Relaxed structures: Cd2HgO3

In Cd2HgO3, a fraction x of the Cd atoms was replaced by Zn. Every composition used one cell of 12 atoms with 4 of these sites, and the atoms and the lattice relaxed.

Cd2HgO3 (R-3m), relaxed in PBEsol (our DFT code):
{"group": "R-3m", "cell": {"a": 3.41, "c": 26.692}, "sites": [["Cd", "6c", 0, 0, 0.2161], ["Hg", "3a", 0, 0, 0], ["O", "3b", 0, 0, 0.5], ["O", "6c", 0, 0, 0.0739]]}

Cd2HgO3 (started in R-3m), relaxed in BEEF-vdW (VASP):
{"group": "C2/m", "cell": {"a": 6.084, "b": 3.513, "c": 9.341, "beta": 102.58}, "sites": [["Cd", "4i", 0.2165, 0, 0.6487], ["Hg", "2a", 0, 0, 0], ["O", "2d", 0, 0.5, 0.5], ["O", "4i", 0.0738, 0, 0.2224]]}

ZnCd3Hg2O6 (Cm), relaxed in BEEF-vdW (VASP):
{"group": "Cm", "cell": {"a": 18.168, "b": 3.459, "c": 5.942, "beta": 97.72}, "sites": [["Cd", "2a", 0.1772, 0.5, 0.8932], ["Cd", "2a", 0.1779, 0, 0.3851], ["Cd", "2a", 0.3254, 0.5, 0.6113], ["Hg", "2a", 0.4958, 0.5, 0.0024], ["Hg", "2a", 0.4993, 0, 0.4882], ["O", "2a", 0.1078, 0, 0.0247], ["O", "2a", 0.1121, 0.5, 0.5284], ["O", "2a", 0.2527, 0.5, 0.2516], ["O", "2a", 0.2562, 0, 0.7823], ["O", "2a", 0.3831, 0.5, 0.9866], ["O", "2a", 0.3861, 0, 0.4408], ["Zn", "2a", 0.3264, 0, 0.1054]]}

ZnCd3Hg2O6 (Cm), relaxed in r2SCAN (our DFT code):
{"group": "Cm", "cell": {"a": 17.788, "b": 3.349, "c": 5.806, "beta": 96.96}, "sites": [["Cd", "2a", 0.1767, 0.5, 0.894], ["Cd", "2a", 0.1791, 0, 0.3882], ["Cd", "2a", 0.3259, 0.5, 0.6108], ["Hg", "2a", 0.4951, 0.5, 0.0055], ["Hg", "2a", 0.4997, 0, 0.4885], ["O", "2a", 0.1068, 0, 0.0322], ["O", "2a", 0.1117, 0.5, 0.5318], ["O", "2a", 0.2548, 0.5, 0.2446], ["O", "2a", 0.255, 0, 0.7731], ["O", "2a", 0.383, 0.5, 0.9852], ["O", "2a", 0.3875, 0, 0.4396], ["Zn", "2a", 0.3246, 0, 0.1066]]}

ZnCd3Hg2O6 (Cm), relaxed in HSE06 (our DFT code):
{"group": "Cm", "cell": {"a": 17.725, "b": 3.37, "c": 5.832, "beta": 96.81}, "sites": [["Cd", "2a", 0.177, 0.5, 0.8949], ["Cd", "2a", 0.1785, 0, 0.3883], ["Cd", "2a", 0.3255, 0.5, 0.6094], ["Hg", "2a", 0.4955, 0.5, 0.0049], ["Hg", "2a", 0.4998, 0, 0.489], ["O", "2a", 0.1067, 0, 0.0329], ["O", "2a", 0.1113, 0.5, 0.5332], ["O", "2a", 0.254, 0.5, 0.2464], ["O", "2a", 0.255, 0, 0.7734], ["O", "2a", 0.3838, 0.5, 0.982], ["O", "2a", 0.3881, 0, 0.4402], ["Zn", "2a", 0.3248, 0, 0.1053]]}

ZnCdHgO3 (C2/m), unstable to distortion according to a learned potential, relaxed in BEEF-vdW (VASP):
{"group": "C2/m", "cell": {"a": 17.922, "b": 3.275, "c": 5.89, "beta": 98.51}, "sites": [["Cd", "4i", 0.0853, 0.5, 0.204], ["Hg", "4i", 0.2327, 0.5, 0.742], ["O", "2a", 0, 0, 0], ["O", "2d", 0, 0.5, 0.5], ["O", "4i", 0.1268, 0.5, 0.8414], ["O", "4i", 0.164, 0, 0.3763], ["Zn", "4i", 0.0623, 0, 0.7145]]}

ZnCdHgO3 (C2/m), unstable to distortion according to a learned potential, relaxed in r2SCAN (our DFT code):
{"group": "C2/m", "cell": {"a": 17.483, "b": 3.2, "c": 5.726, "beta": 97.69}, "sites": [["Cd", "4i", 0.0842, 0.5, 0.2016], ["Hg", "4i", 0.2344, 0.5, 0.7421], ["O", "2a", 0, 0, 0], ["O", "2d", 0, 0.5, 0.5], ["O", "4i", 0.1281, 0.5, 0.8401], ["O", "4i", 0.1623, 0, 0.3793], ["Zn", "4i", 0.0634, 0, 0.7095]]}

ZnCdHgO3 (C2/m), unstable to distortion according to a learned potential, relaxed in HSE06 (our DFT code):
{"group": "C2/m", "cell": {"a": 17.488, "b": 3.214, "c": 5.768, "beta": 97.58}, "sites": [["Cd", "4i", 0.0848, 0.5, 0.1993], ["Hg", "4i", 0.2331, 0.5, 0.7401], ["O", "2a", 0, 0, 0], ["O", "2d", 0, 0.5, 0.5], ["O", "4i", 0.1279, 0.5, 0.8373], ["O", "4i", 0.1631, 0, 0.3702], ["Zn", "4i", 0.0625, 0, 0.7107]]}

Zn3CdHg2O6 (Cm), relaxed in PBEsol (our DFT code):
{"group": "Cm", "cell": {"a": 17.276, "b": 3.145, "c": 5.683, "beta": 97.16}, "sites": [["Cd", "2a", 0.1801, 0, 0.3802], ["Hg", "2a", 0.0011, 0, 0.0002], ["Hg", "2a", 0.4949, 0, 0.5097], ["O", "2a", 0.1105, 0.5, 0.549], ["O", "2a", 0.1158, 0, 0.0084], ["O", "2a", 0.2518, 0.5, 0.1961], ["O", "2a", 0.2543, 0, 0.7431], ["O", "2a", 0.3785, 0, 0.4798], ["O", "2a", 0.3856, 0.5, 0.9853], ["Zn", "2a", 0.178, 0.5, 0.8798], ["Zn", "2a", 0.3232, 0, 0.1223], ["Zn", "2a", 0.3261, 0.5, 0.6462]]}

Zn3CdHg2O6 (Cm), relaxed in BEEF-vdW (VASP):
{"group": "Cm", "cell": {"a": 17.692, "b": 3.222, "c": 5.894, "beta": 96.93}, "sites": [["Cd", "2a", 0.18, 0, 0.3766], ["Hg", "2a", 0.0011, 0, 0.0018], ["Hg", "2a", 0.4954, 0, 0.5099], ["O", "2a", 0.1114, 0.5, 0.5488], ["O", "2a", 0.116, 0, 0.0083], ["O", "2a", 0.2509, 0.5, 0.1844], ["O", "2a", 0.2539, 0, 0.7313], ["O", "2a", 0.3785, 0, 0.4837], ["O", "2a", 0.3852, 0.5, 0.9894], ["Zn", "2a", 0.1773, 0.5, 0.8773], ["Zn", "2a", 0.3239, 0, 0.1321], ["Zn", "2a", 0.3264, 0.5, 0.6564]]}

Zn3CdHg2O6 (Cm), relaxed in r2SCAN (our DFT code):
{"group": "Cm", "cell": {"a": 17.364, "b": 3.157, "c": 5.683, "beta": 98.72}, "sites": [["Cd", "2a", 0.1801, 0, 0.3745], ["Hg", "2a", 0.0012, 0, 0.0009], ["Hg", "2a", 0.4949, 0, 0.5089], ["O", "2a", 0.1102, 0.5, 0.5362], ["O", "2a", 0.1149, 0, 0.9952], ["O", "2a", 0.2518, 0.5, 0.1987], ["O", "2a", 0.2546, 0, 0.7455], ["O", "2a", 0.3789, 0, 0.4908], ["O", "2a", 0.3864, 0.5, 0.9969], ["Zn", "2a", 0.178, 0.5, 0.8742], ["Zn", "2a", 0.3228, 0, 0.1264], ["Zn", "2a", 0.3262, 0.5, 0.6519]]}

Zn3CdHg2O6 (Cm), relaxed in HSE06 (our DFT code):
{"group": "Cm", "cell": {"a": 17.289, "b": 3.169, "c": 5.738, "beta": 97.12}, "sites": [["Cd", "2a", 0.18, 0, 0.3791], ["Hg", "2a", 0.0012, 0, 0.9995], ["Hg", "2a", 0.4951, 0, 0.5086], ["O", "2a", 0.1096, 0.5, 0.5446], ["O", "2a", 0.1148, 0, 0.0072], ["O", "2a", 0.2514, 0.5, 0.1975], ["O", "2a", 0.2541, 0, 0.7417], ["O", "2a", 0.3798, 0, 0.4823], ["O", "2a", 0.3868, 0.5, 0.9862], ["Zn", "2a", 0.1782, 0.5, 0.8794], ["Zn", "2a", 0.3227, 0, 0.1241], ["Zn", "2a", 0.3263, 0.5, 0.6499]]}

Zn2HgO3 (C2/m), relaxed in PBEsol (our DFT code):
{"group": "C2/m", "cell": {"a": 5.415, "b": 3.127, "c": 8.654, "beta": 101.99}, "sites": [["Hg", "2a", 0, 0, 0], ["O", "2d", 0, 0.5, 0.5], ["O", "4i", 0.0786, 0, 0.2348], ["Zn", "4i", 0.2141, 0, 0.6429]]}

Zn2HgO3 (C2/m), relaxed in BEEF-vdW (VASP):
{"group": "C2/m", "cell": {"a": 5.565, "b": 3.216, "c": 8.853, "beta": 101.99}, "sites": [["Hg", "2a", 0, 0, 0], ["O", "2d", 0, 0.5, 0.5], ["O", "4i", 0.0792, 0, 0.2359], ["Zn", "4i", 0.2141, 0, 0.6433]]}

Zn2HgO3 (C2/m), relaxed in r2SCAN (our DFT code):
{"group": "C2/m", "cell": {"a": 5.425, "b": 3.132, "c": 8.68, "beta": 101.99}, "sites": [["Hg", "2a", 0, 0, 0], ["O", "2d", 0, 0.5, 0.5], ["O", "4i", 0.0784, 0, 0.2344], ["Zn", "4i", 0.214, 0, 0.6425]]}
